Relaxed structures: TiGeSi

In TiGeSi, every Ti atom was replaced by V, Zr or Hf. Each began in the structure of TiGeSi, and the atoms and the lattice relaxed within its symmetry.

TiGeSi (F222), relaxed in r2SCAN+rVV10 (our DFT code):
{"group": "F222", "cell": {"a": 4.893, "b": 8.41, "c": 8.623}, "sites": [["Ge", "8f", 0, 0.165, 0], ["Si", "8i", 0.25, 0.0842, 0.25], ["Ti", "4b", 0, 0, 0.5], ["Ti", "4d", 0.25, 0.25, 0.75]]}

VGeSi (F222), relaxed in r2SCAN (our DFT code):
{"group": "F222", "cell": {"a": 4.638, "b": 8.232, "c": 8.48}, "sites": [["Ge", "8f", 0, 0.1616, 0], ["Si", "8i", 0.25, 0.0889, 0.25], ["V", "4b", 0, 0, 0.5], ["V", "4d", 0.25, 0.25, 0.75]]}

VGeSi (F222), relaxed in r2SCAN+rVV10 (our DFT code):
{"group": "F222", "cell": {"a": 4.628, "b": 8.199, "c": 8.472}, "sites": [["Ge", "8f", 0, 0.1618, 0], ["Si", "8i", 0.25, 0.0886, 0.25], ["V", "4b", 0, 0, 0.5], ["V", "4d", 0.25, 0.25, 0.75]]}

ZrGeSi (F222), relaxed in r2SCAN+rVV10 (our DFT code):
{"group": "F222", "cell": {"a": 5.17, "b": 8.813, "c": 9.059}, "sites": [["Ge", "8f", 0, 0.1574, 0], ["Si", "8i", 0.25, 0.0946, 0.25], ["Zr", "4b", 0, 0, 0.5], ["Zr", "4d", 0.25, 0.25, 0.75]]}

HfGeSi (F222), relaxed in r2SCAN (our DFT code):
{"group": "F222", "cell": {"a": 5.117, "b": 8.754, "c": 8.987}, "sites": [["Ge", "8f", 0, 0.1579, 0], ["Hf", "4b", 0, 0, 0.5], ["Hf", "4d", 0.25, 0.25, 0.75], ["Si", "8i", 0.25, 0.0939, 0.25]]}

HfGeSi (F222), relaxed in r2SCAN+rVV10 (our DFT code):
{"group": "F222", "cell": {"a": 5.102, "b": 8.72, "c": 8.97}, "sites": [["Ge", "8f", 0, 0.1581, 0], ["Hf", "4b", 0, 0, 0.5], ["Hf", "4d", 0.25, 0.25, 0.75], ["Si", "8i", 0.25, 0.0936, 0.25]]}

ZrGeSi (F222), held on the lattice of TiGeSi, relaxed in r2SCAN (our DFT code):
{"group": "F222", "cell": {"a": 4.907, "b": 8.436, "c": 8.635}, "sites": [["Ge", "8f", 0, 0.1584, 0], ["Si", "8i", 0.25, 0.0927, 0.25], ["Zr", "4b", 0, 0, 0.5], ["Zr", "4d", 0.25, 0.25, 0.75]]}

ZrGeSi (F222), held on the lattice of TiGeSi, relaxed in PBEsol (VASP):
{"group": "F222", "cell": {"a": 4.877, "b": 8.363, "c": 8.617}, "sites": [["Ge", "8f", 0, 0.1595, 0], ["Si", "8i", 0.25, 0.0911, 0.25], ["Zr", "4b", 0, 0, 0.5], ["Zr", "4d", 0.25, 0.25, 0.75]]}

ZrGeSi (F222), held on the lattice of TiGeSi, relaxed in r2SCAN+rVV10 (our DFT code):
{"group": "F222", "cell": {"a": 4.893, "b": 8.41, "c": 8.623}, "sites": [["Ge", "8f", 0, 0.1585, 0], ["Si", "8i", 0.25, 0.0926, 0.25], ["Zr", "4b", 0, 0, 0.5], ["Zr", "4d", 0.25, 0.25, 0.75]]}
